Computed properties of TaCo2Ni (I-4m2)

The starting structure is a calculated one from the Alexandria database (agm003176486).

Our DFT code relaxed the cell in r2SCAN, with our DFT code's soft PAW datasets, plane waves to 500 eV, Gaussian smearing of 0.1 eV. A copy was also relaxed with the hybrid HSE06 (our DFT code), PBEsol (our DFT code) and the machine-learned potential SevenNet-0.

Computing times, on virtual CPUs of a shared AMD EPYC server
Method | k-points | One run
r2SCAN (our DFT code) | 15×15×15 | 3.1 min on 2 CPUs
PBEsol (our DFT code) | 15×15×15 | 2.4 min on 1 CPU
r2SCAN+rVV10 (our DFT code) | 15×15×15 | 1.7 min on 4 CPUs
HSE06 (our DFT code) | 12×12×12 | 70 s on 16 CPUs
RPA@PBEsol (VASP) | n/a | not given
SevenNet-0 | n/a | under 1 s on 1 CPU
One run is the wall time to compute the 4-atom cell from scratch, at fixed geometry with those k-points, plus any analysis of its bands, orbitals and charges, which differs between methods. The RPA's time for a cell covers about twenty starts of its program, on the primitive cell and several k-meshes, which count as one run.

r2SCAN tends to overstate a metal's moments. The Fermi velocity is from interpolated bands, which at times puts it 10 to 20% too low. HSE06 tends to make a metal's bands too wide and its moments too large, so a GGA is often nearer to measurement. The density of states is a broadened average over interpolated bands, and can be 20% or more from the value at the Fermi level itself. The spins were started parallel, and another order may lie lower.

data_TaCo2Ni
_symmetry_space_group_name_H-M 'I-4m2'
_symmetry_Int_Tables_number 119
_cell_length_a 3.642
_cell_length_b 3.642
_cell_length_c 7.318
_cell_angle_alpha 90
_cell_angle_beta 90
_cell_angle_gamma 90
loop_
_atom_site_label
_atom_site_fract_x
_atom_site_fract_y
_atom_site_fract_z
Co1 0 0 0.5
Co2 0.5 0 0.25
Ni1 0 0.5 0.25
Ta1 0 0 0

Property | r2SCAN | HSE06 | PBEsol | SevenNet-0
Formation energy (eV/atom) | −0.169 | −0.212 | −0.244 | −0.239
Spin moment per atom (μB) | 0.52 | 0.63 | 0.39 | n/a
Volume per atom (Å³) | 12.13 | 12.63 | 11.82 | 12.22
Bulk modulus (GPa) | 219 | n/a | 251 | 212
Density of states at E_F (states/eV per atom) | 0.50 | 0.33 | 0.82 | n/a
Shear modulus (GPa) | 93 | n/a | 117 | 49
Highest phonon at Γ (cm⁻¹) | n/a | 261 | 255 | 233
Mean Fermi velocity (10⁵ m/s) | 3.8 | n/a | 2.3 | n/a

It has no band gap in r2SCAN. It has none in HSE06 either.

At 0 K, PBEsol finds no imaginary vibration at the zone centre. The RPA's numerical error is about 5 meV per atom in a crystal with a clear gap and 15 in one without (40 in a magnetic metal), or at times three times that, so it doesn't resolve smaller differences. Its formation energies count from magnetic elements whose own energies can be 0.1 to 0.2 eV per atom off. In RPA@PBEsol (VASP), at the r2SCAN geometry and so with some strain energy, this crystal's formation energy from the elements is −0.159 eV/atom.